Crystal record: SnHg3ZnTe5 (R3m)

This crystal was modelled from CdHg3ZnTe5 (R3m; itself made from Hg4ZnTe5 by substitution) by replacing Cd by Sn.

r2SCAN: meta-GGA DFT (our DFT code), gave the structure
HSE06: hybrid DFT (our DFT code), relaxed for itself
PBEsol: plane-wave DFT (our DFT code), relaxed for itself

Computing times, on virtual CPUs of a shared AMD EPYC server
Method | k-points | One run
r2SCAN (our DFT code) | 6×6×6 | 3 min on 1 CPU
PBEsol (our DFT code) | 6×6×6 | 98 s on 1 CPU
r2SCAN+SOC (our DFT code) | 6×6×6 | 2.9 min on 6 CPUs
PBE0 (our DFT code) | 4×4×4 | 3.1 min on 4 CPUs
HSE06 (our DFT code) | 4×4×4 | 1.9 min on 4 CPUs
One run is the wall time to compute the 10-atom cell from scratch, at fixed geometry with those k-points, plus any analysis of its bands, orbitals and charges, which differs between methods. Semilocal runs correct the energies, forces and stresses of PBE0 (our DFT code) and HSE06 (our DFT code) for a coarse k-mesh, and a single run's time leaves them out.

A machine-learned potential finds that this structure, once disturbed, distorts and gains at least 34 meV per atom. Spin-orbit coupling is left out of the properties listed below, though the crystal holds Hg and Te. The HSE06 k-mesh is coarse, which can put its gap about 0.1 eV off.

data_SnHg3ZnTe5
_symmetry_space_group_name_H-M 'R3m'
_symmetry_Int_Tables_number 160
_cell_length_a 4.574
_cell_length_b 4.574
_cell_length_c 59.526
_cell_angle_alpha 90
_cell_angle_beta 90
_cell_angle_gamma 120
loop_
_atom_site_label
_atom_site_fract_x
_atom_site_fract_y
_atom_site_fract_z
Zn1 0 0 0.6056
Sn1 0 0 0.2029
Te1 0 0 0.0481
Te2 0 0 0.4461
Te3 0 0 0.8442
Te4 0 0 0.2597
Te5 0 0 0.6505
Hg1 0 0 0.9998
Hg2 0 0 0.3977
Hg3 0 0 0.7953

At 0 K, r2SCAN finds a vibration that is very soft or unstable.

Band gap (eV): r2SCAN gives 0.30, HSE06 gives 0.63, PBEsol gives 0.07
Formation energy (eV/atom): r2SCAN gives −0.198, HSE06 gives −0.266, PBEsol gives −0.129
Volume per atom (Å³): r2SCAN gives 35.95, HSE06 gives 35.99, PBEsol gives 34.91
Harmonic-mean electron mass (m_e): r2SCAN gives 0.067, HSE06 gives 0.122

In r2SCAN the gap is indirect; the valence edge is mainly Te p; the conduction edge is mainly Hg s and Te p. PBE0 typically makes a semiconductor's gap 0.5 eV too wide. The hybrid PBE0 in our DFT code disagrees on the band gap, giving 1.20 eV. SOGGA11 in the program VASP disagrees on the volume per atom, giving 38.93 Å³.